Relaxed structures: InGa6AlN8

One point defect at a time was put into InGa6AlN8: N vacancy (site 8 of 8); In interstitial. The perfect cell has 32 atoms. Its lattice was held, and the atoms relaxed.

A neutral N vacancy (site 8 of 8) in InGa6AlN8 (Pm), 32-atom cell, relaxed in PBEsol:
31
Lattice="-5.2254 3.2103 0.0037 5.2254 3.2103 -0.0037 0.0154 -3.2103 -11.1759" pbc="T T T"
Ga 0.004 -0.003 -10.355
Ga 0.004 3.214 -10.355
N -1.954 -0.009 -10.293
N 3.271 0.009 -10.297
N 0.671 -1.605 -9.494
N 0.666 1.605 -9.497
Ga -2.615 1.605 -9.388
Ga 2.609 1.605 -9.376
In -0.007 -1.605 -7.469
N -2.142 1.605 -7.474
In -0.005 1.605 -7.472
N 3.082 1.605 -7.468
Ga -2.63 0.006 -6.456
Ga 2.596 -0.006 -6.459
N 0.688 0.001 -6.317
N 0.688 3.209 -6.317
N -1.955 0.011 -4.599
N -1.955 3.199 -4.599
Ga 0.005 -0.002 -4.542
Ga 0.005 3.212 -4.542
Ga 2.631 1.605 -3.7
Ga -2.606 1.605 -3.618
N 0.65 1.605 -3.632
N 0.648 4.816 -3.622
N 3.307 1.605 -1.858
Al 0.002 4.816 -1.861
Al 0.137 1.605 -1.849
N -4.598 3.203 -1.021
Ga -2.578 3.151 -1.003
N 0.627 3.218 -1.024
Ga 2.647 3.27 -1.007

A neutral In interstitial in InGa6AlN8 (Pm), 32-atom cell, relaxed in PBEsol:
33
Lattice="-5.2254 3.2103 0.0037 5.2254 3.2103 -0.0037 0.0154 -3.2103 -11.1759" pbc="T T T"
Ga 0.247 0.035 -10.555
Ga 0.247 3.12 -10.555
N 1.268 -1.633 -10.393
N -1.681 -0.109 -10.343
N 3.544 0.054 -10.347
Ga -2.206 1.578 -9.59
N 0.856 1.578 -9.57
Ga 2.809 1.578 -9.34
In 0.55 -1.633 -8.456
N -2.257 1.577 -7.542
In 0.011 1.577 -7.536
N 2.696 1.578 -7.373
Ga 2.376 -0.127 -6.439
Ga -2.85 0.072 -6.435
In 4.522 1.577 -6.305
N 0.532 0.06 -6.14
N 0.532 3.095 -6.139
N -1.987 -0.029 -4.606
N -1.987 3.184 -4.606
Ga -0.011 0.083 -4.345
Ga -0.011 3.072 -4.345
Ga -2.629 1.578 -3.651
N 0.642 4.788 -3.695
Ga 2.633 1.578 -3.646
N 0.717 1.577 -3.493
N -1.801 1.578 -1.878
N 3.386 1.578 -1.858
Al 0.051 4.788 -1.947
Al 0.113 1.578 -1.762
N -4.467 3.102 -1.202
N 0.758 3.263 -1.206
Ga -2.514 3.168 -0.978
Ga 2.711 3.197 -0.982
